Relaxed structures: NaMo3S3

In NaMo3S3, one Na atom in 4 was replaced by Ag or Cd. All runs used one cell of 28 atoms, in which the atoms and the lattice relaxed.

Ag substituting for Na in NaMo3S3 (P63/m), 1 in 4, spin-polarized, relaxed in PBE (VASP):
{"group": "P-6", "cell": {"a": 8.427, "c": 8.87}, "sites": [["Ag", "1a", 0, 0, 0], ["Mo", "3j", 0.4598, 0.2761, 0], ["Mo", "3k", 0.4634, 0.279, 0.5], ["Mo", "6l", 0.518, 0.1297, 0.2495], ["Na", "1b", 0, 0, 0.5], ["Na", "2h", "1/3", "2/3", 0.2489], ["S", "3j", 0.0472, 0.4378, 0], ["S", "3k", 0.0465, 0.4348, 0.5], ["S", "6l", 0.2864, 0.2297, 0.251]]}

Cd substituting for Na in NaMo3S3 (P63/m), 1 in 4, relaxed in PBE (VASP):
{"group": "P-6", "cell": {"a": 8.531, "c": 8.897}, "sites": [["Cd", "1a", 0, 0, 0], ["Mo", "3j", 0.4631, 0.2775, 0], ["Mo", "3k", 0.4666, 0.2824, 0.5], ["Mo", "6l", 0.5181, 0.1329, 0.25], ["Na", "1b", 0, 0, 0.5], ["Na", "2h", "1/3", "2/3", 0.2488], ["S", "3j", 0.0421, 0.4373, 0], ["S", "3k", 0.0414, 0.4297, 0.5], ["S", "6l", 0.2935, 0.2371, 0.2551]]}
